Relaxed structures: Hf2TiNi4Ge4

A uniaxial stress strained Hf2TiNi4Ge4 along [010]. Positive strain is tensile. Indices refer to the conventional cell of the ordered crystal (Immm). The atoms and the rest of the lattice relaxed, so that the only stress is the imposed one.

Hf2TiNi4Ge4 (Immm), relaxed in PBEsol (our DFT code):
{"group": "Immm", "cell": {"a": 3.865, "b": 6.371, "c": 12.683}, "sites": [["Ge", "4g", 0, 0.2925, 0], ["Ge", "4j", 0, 0.5, 0.2911], ["Hf", "4i", 0, 0, 0.3728], ["Ni", "8l", 0, 0.2011, 0.1783], ["Ti", "2b", 0, 0.5, 0.5]]}

Hf2TiNi4Ge4 (Immm), relaxed in SG4 (VASP):
{"group": "Immm", "cell": {"a": 3.867, "b": 6.365, "c": 12.693}, "sites": [["Ge", "4g", 0, 0.2932, 0], ["Ge", "4j", 0, 0.5, 0.2911], ["Hf", "4i", 0, 0, 0.3726], ["Ni", "8l", 0, 0.2011, 0.1781], ["Ti", "2b", 0, 0.5, 0.5]]}

Hf2TiNi4Ge4 (Immm), relaxed in r2SCAN+rVV10 (our DFT code):
{"group": "Immm", "cell": {"a": 3.868, "b": 6.389, "c": 12.698}, "sites": [["Ge", "4g", 0, 0.2932, 0], ["Ge", "4j", 0, 0.5, 0.2914], ["Hf", "4i", 0, 0, 0.3721], ["Ni", "8l", 0, 0.2014, 0.1785], ["Ti", "2b", 0, 0.5, 0.5]]}

Hf2TiNi4Ge4 (Immm), relaxed in HSE06 (our DFT code):
{"group": "Immm", "cell": {"a": 3.882, "b": 6.396, "c": 12.74}, "sites": [["Ge", "4g", 0, 0.2933, 0], ["Ge", "4j", 0, 0.5, 0.2917], ["Hf", "4i", 0, 0, 0.3713], ["Ni", "8l", 0, 0.2016, 0.1784], ["Ti", "2b", 0, 0.5, 0.5]]}

Hf2TiNi4Ge4 (Immm), -0.8% uniaxial strain along [010], relaxed in r2SCAN (our DFT code):
{"group": "Immm", "cell": {"a": 3.889, "b": 6.363, "c": 12.753}, "sites": [["Ge", "4g", 0, 0.2931, 0], ["Ge", "4j", 0, 0.5, 0.2914], ["Hf", "4i", 0, 0, 0.372], ["Ni", "8l", 0, 0.2014, 0.1783], ["Ti", "2b", 0, 0.5, 0.5]]}

Hf2TiNi4Ge4 (Immm), -0.8% uniaxial strain along [010], relaxed in PBEsol (our DFT code):
{"group": "Immm", "cell": {"a": 3.876, "b": 6.32, "c": 12.705}, "sites": [["Ge", "4g", 0, 0.2923, 0], ["Ge", "4j", 0, 0.5, 0.2912], ["Hf", "4i", 0, 0, 0.3728], ["Ni", "8l", 0, 0.2011, 0.178], ["Ti", "2b", 0, 0.5, 0.5]]}

Hf2TiNi4Ge4 (Immm), -0.8% uniaxial strain along [010], relaxed in SG4 (VASP):
{"group": "Immm", "cell": {"a": 3.878, "b": 6.314, "c": 12.715}, "sites": [["Ge", "4g", 0, 0.2929, 0], ["Ge", "4j", 0, 0.5, 0.2912], ["Hf", "4i", 0, 0, 0.3726], ["Ni", "8l", 0, 0.2011, 0.1778], ["Ti", "2b", 0, 0.5, 0.5]]}

Hf2TiNi4Ge4 (Immm), -0.8% uniaxial strain along [010], relaxed in r2SCAN+rVV10 (our DFT code):
{"group": "Immm", "cell": {"a": 3.879, "b": 6.337, "c": 12.72}, "sites": [["Ge", "4g", 0, 0.293, 0], ["Ge", "4j", 0, 0.5, 0.2915], ["Hf", "4i", 0, 0, 0.372], ["Ni", "8l", 0, 0.2013, 0.1782], ["Ti", "2b", 0, 0.5, 0.5]]}

Hf2TiNi4Ge4 (Immm), -0.8% uniaxial strain along [010], relaxed in HSE06 (our DFT code):
{"group": "Immm", "cell": {"a": 3.891, "b": 6.345, "c": 12.766}, "sites": [["Ge", "4g", 0, 0.2929, 0], ["Ge", "4j", 0, 0.5, 0.2918], ["Hf", "4i", 0, 0, 0.3712], ["Ni", "8l", 0, 0.2016, 0.178], ["Ti", "2b", 0, 0.5, 0.5]]}

Hf2TiNi4Ge4 (Immm), +0.8% uniaxial strain along [010], relaxed in r2SCAN (our DFT code):
{"group": "Immm", "cell": {"a": 3.869, "b": 6.466, "c": 12.711}, "sites": [["Ge", "4g", 0, 0.2934, 0], ["Ge", "4j", 0, 0.5, 0.2913], ["Hf", "4i", 0, 0, 0.3721], ["Ni", "8l", 0, 0.2016, 0.1788], ["Ti", "2b", 0, 0.5, 0.5]]}

Hf2TiNi4Ge4 (Immm), +0.8% uniaxial strain along [010], relaxed in PBEsol (our DFT code):
{"group": "Immm", "cell": {"a": 3.855, "b": 6.422, "c": 12.662}, "sites": [["Ge", "4g", 0, 0.2927, 0], ["Ge", "4j", 0, 0.5, 0.291], ["Hf", "4i", 0, 0, 0.3729], ["Ni", "8l", 0, 0.2012, 0.1785], ["Ti", "2b", 0, 0.5, 0.5]]}

Hf2TiNi4Ge4 (Immm), +0.8% uniaxial strain along [010], relaxed in SG4 (VASP):
{"group": "Immm", "cell": {"a": 3.857, "b": 6.416, "c": 12.673}, "sites": [["Ge", "4g", 0, 0.2934, 0], ["Ge", "4j", 0, 0.5, 0.291], ["Hf", "4i", 0, 0, 0.3727], ["Ni", "8l", 0, 0.2012, 0.1783], ["Ti", "2b", 0, 0.5, 0.5]]}

Hf2TiNi4Ge4 (Immm), +0.8% uniaxial strain along [010], relaxed in r2SCAN+rVV10 (our DFT code):
{"group": "Immm", "cell": {"a": 3.858, "b": 6.44, "c": 12.678}, "sites": [["Ge", "4g", 0, 0.2933, 0], ["Ge", "4j", 0, 0.5, 0.2913], ["Hf", "4i", 0, 0, 0.3722], ["Ni", "8l", 0, 0.2015, 0.1787], ["Ti", "2b", 0, 0.5, 0.5]]}

Hf2TiNi4Ge4 (Immm), +0.8% uniaxial strain along [010], relaxed in HSE06 (our DFT code):
{"group": "Immm", "cell": {"a": 3.872, "b": 6.448, "c": 12.717}, "sites": [["Ge", "4g", 0, 0.2936, 0], ["Ge", "4j", 0, 0.5, 0.2917], ["Hf", "4i", 0, 0, 0.3714], ["Ni", "8l", 0, 0.2017, 0.1787], ["Ti", "2b", 0, 0.5, 0.5]]}

Hf2TiNi4Ge4 (Immm), +1.6% uniaxial strain along [010], relaxed in r2SCAN (our DFT code):
{"group": "Immm", "cell": {"a": 3.859, "b": 6.517, "c": 12.693}, "sites": [["Ge", "4g", 0, 0.2936, 0], ["Ge", "4j", 0, 0.5, 0.2912], ["Hf", "4i", 0, 0, 0.3722], ["Ni", "8l", 0, 0.2018, 0.1791], ["Ti", "2b", 0, 0.5, 0.5]]}

Hf2TiNi4Ge4 (Immm), +1.6% uniaxial strain along [010], relaxed in PBEsol (our DFT code):
{"group": "Immm", "cell": {"a": 3.844, "b": 6.473, "c": 12.644}, "sites": [["Ge", "4g", 0, 0.2929, 0], ["Ge", "4j", 0, 0.5, 0.291], ["Hf", "4i", 0, 0, 0.3729], ["Ni", "8l", 0, 0.2014, 0.1787], ["Ti", "2b", 0, 0.5, 0.5]]}

Hf2TiNi4Ge4 (Immm), +1.6% uniaxial strain along [010], relaxed in SG4 (VASP):
{"group": "Immm", "cell": {"a": 3.846, "b": 6.466, "c": 12.655}, "sites": [["Ge", "4g", 0, 0.2936, 0], ["Ge", "4j", 0, 0.5, 0.2909], ["Hf", "4i", 0, 0, 0.3727], ["Ni", "8l", 0, 0.2013, 0.1786], ["Ti", "2b", 0, 0.5, 0.5]]}

Hf2TiNi4Ge4 (Immm), +1.6% uniaxial strain along [010], relaxed in r2SCAN+rVV10 (our DFT code):
{"group": "Immm", "cell": {"a": 3.848, "b": 6.491, "c": 12.66}, "sites": [["Ge", "4g", 0, 0.2935, 0], ["Ge", "4j", 0, 0.5, 0.2913], ["Hf", "4i", 0, 0, 0.3722], ["Ni", "8l", 0, 0.2017, 0.179], ["Ti", "2b", 0, 0.5, 0.5]]}

Hf2TiNi4Ge4 (Immm), +1.6% uniaxial strain along [010], relaxed in HSE06 (our DFT code):
{"group": "Immm", "cell": {"a": 3.863, "b": 6.499, "c": 12.697}, "sites": [["Ge", "4g", 0, 0.2939, 0], ["Ge", "4j", 0, 0.5, 0.2917], ["Hf", "4i", 0, 0, 0.3715], ["Ni", "8l", 0, 0.2018, 0.179], ["Ti", "2b", 0, 0.5, 0.5]]}

Hf2TiNi4Ge4 (Immm), +1.6% uniaxial strain along [010], other dimensions held, relaxed in r2SCAN (our DFT code):
{"group": "Immm", "cell": {"a": 3.878, "b": 6.517, "c": 12.732}, "sites": [["Ge", "4g", 0, 0.2936, 0], ["Ge", "4j", 0, 0.5, 0.2912], ["Hf", "4i", 0, 0, 0.372], ["Ni", "8l", 0, 0.2017, 0.1791], ["Ti", "2b", 0, 0.5, 0.5]]}

Hf2TiNi4Ge4 (Immm), +1.6% uniaxial strain along [010], other dimensions held, relaxed in PBEsol (our DFT code):
{"group": "Immm", "cell": {"a": 3.866, "b": 6.473, "c": 12.682}, "sites": [["Ge", "4g", 0, 0.293, 0], ["Ge", "4j", 0, 0.5, 0.2909], ["Hf", "4i", 0, 0, 0.3728], ["Ni", "8l", 0, 0.2012, 0.1788], ["Ti", "2b", 0, 0.5, 0.5]]}

Hf2TiNi4Ge4 (Immm), +1.6% uniaxial strain along [010], other dimensions held, relaxed in SG4 (VASP):
{"group": "Immm", "cell": {"a": 3.868, "b": 6.466, "c": 12.693}, "sites": [["Ge", "4g", 0, 0.2937, 0], ["Ge", "4j", 0, 0.5, 0.2908], ["Hf", "4i", 0, 0, 0.3726], ["Ni", "8l", 0, 0.2012, 0.1786], ["Ti", "2b", 0, 0.5, 0.5]]}

Hf2TiNi4Ge4 (Immm), +1.6% uniaxial strain along [010], other dimensions held, relaxed in r2SCAN+rVV10 (our DFT code):
{"group": "Immm", "cell": {"a": 3.869, "b": 6.491, "c": 12.697}, "sites": [["Ge", "4g", 0, 0.2935, 0], ["Ge", "4j", 0, 0.5, 0.2912], ["Hf", "4i", 0, 0, 0.3721], ["Ni", "8l", 0, 0.2016, 0.179], ["Ti", "2b", 0, 0.5, 0.5]]}

Hf2TiNi4Ge4 (Immm), +1.6% uniaxial strain along [010], other dimensions held, relaxed in HSE06 (our DFT code):
{"group": "Immm", "cell": {"a": 3.881, "b": 6.499, "c": 12.741}, "sites": [["Ge", "4g", 0, 0.2939, 0], ["Ge", "4j", 0, 0.5, 0.2916], ["Hf", "4i", 0, 0, 0.3713], ["Ni", "8l", 0, 0.2018, 0.1789], ["Ti", "2b", 0, 0.5, 0.5]]}
